Relaxed structures: Co

In pure Co, every Co atom was replaced by Fe, Ni, Cu or Ir. Each began in the structure of Co, and the atoms and the lattice relaxed within its symmetry.

Fe (Fd-3m), spin-polarized, relaxed in PBE (Quantum ESPRESSO):
{"group": "Fd-3m", "origin": 2, "cell": {"a": 6.618}, "sites": [["Fe", "8a", 0.125, 0.125, 0.125], ["Fe", "16d", 0, 0, 0.5]]}

Cu (Fd-3m), unstable to distortion according to a learned potential, relaxed in PBE (Quantum ESPRESSO):
{"group": "Fd-3m", "origin": 2, "cell": {"a": 6.722}, "sites": [["Cu", "8a", 0.125, 0.125, 0.125], ["Cu", "16d", 0, 0, 0.5]]}
